Relaxed structures: ZrO2

Films of ZrO2 with (100) faces were cut to different thicknesses. Each has the bulk's composition, and bare surfaces. The in-plane lattice was held at the bulk's, and all atoms relaxed.

The (100) surface of ZrO2 (Pca21), 13.1 Å film, relaxed in r2SCAN:
30
Lattice="5.0717 0 0 0 5.0985 0 0 0 25.9524" pbc="T T F"
O 2.506 5.041 6.636
O 0.009 2.369 6.756
Zr 1.296 3.752 7.555
Zr 3.779 1.161 7.687
O 4.91 4.759 8.446
O 2.47 2.482 8.608
O 2.458 5.02 9.261
O 4.897 2.159 9.468
Zr 3.756 3.735 10.178
Zr 1.306 1.173 10.423
O 0.23 4.636 11.121
O 2.646 2.461 11.376
O 2.651 5.006 11.891
O 0.232 2.074 12.162
Zr 1.322 3.73 12.845
Zr 3.75 1.18 13.108
O 4.84 4.623 13.791
O 2.421 2.457 14.061
O 2.426 5.01 14.576
O 4.842 2.087 14.831
Zr 3.766 3.722 15.53
Zr 1.316 1.186 15.775
O 0.175 4.708 16.485
O 2.614 2.47 16.691
O 2.601 5.031 17.344
O 0.162 2.21 17.506
Zr 1.293 3.71 18.265
Zr 3.775 1.203 18.397
O 5.062 4.918 19.197
O 2.566 2.491 19.316
